Relaxed structures: WMoS2Se2

In WMoS2Se2, one W atom in 4 was replaced by Nb or Sb. All runs used one cell of 24 atoms, in which the atoms and the lattice relaxed.

Nb substituting for W in WMoS2Se2 (P-6m2), 1 in 4, relaxed in PBE+D3(BJ) (GPAW):
{"group": "P-6m2", "cell": {"a": 6.471, "c": 12.288}, "sites": [["Mo", "1f", "2/3", "1/3", 0.5], ["Mo", "3k", 0.1667, 0.3334, 0.5], ["Nb", "1a", 0, 0, 0], ["S", "2i", "2/3", "1/3", 0.1243], ["S", "6n", 0.1692, 0.3383, 0.1263], ["Se", "2g", 0, 0, 0.3628], ["Se", "6n", 0, 0.5, 0.3628], ["W", "3j", 0.0017, 0.5009, 0]]}

Sb substituting for W in WMoS2Se2 (P-6m2), 1 in 4, spin-polarized, relaxed in PBE+D3(BJ) (GPAW):
{"group": "P-6m2", "cell": {"a": 6.601, "c": 12.249}, "sites": [["Mo", "1f", "2/3", "1/3", 0.5], ["Mo", "3k", 0.1666, 0.3332, 0.5], ["S", "2i", "2/3", "1/3", 0.1231], ["S", "6n", 0.1774, 0.3548, 0.1276], ["Sb", "1a", 0, 0, 0], ["Se", "2g", 0, 0, 0.3639], ["Se", "6n", 0.5, 0, 0.3642], ["W", "3j", 0.0044, 0.5022, 0]]}
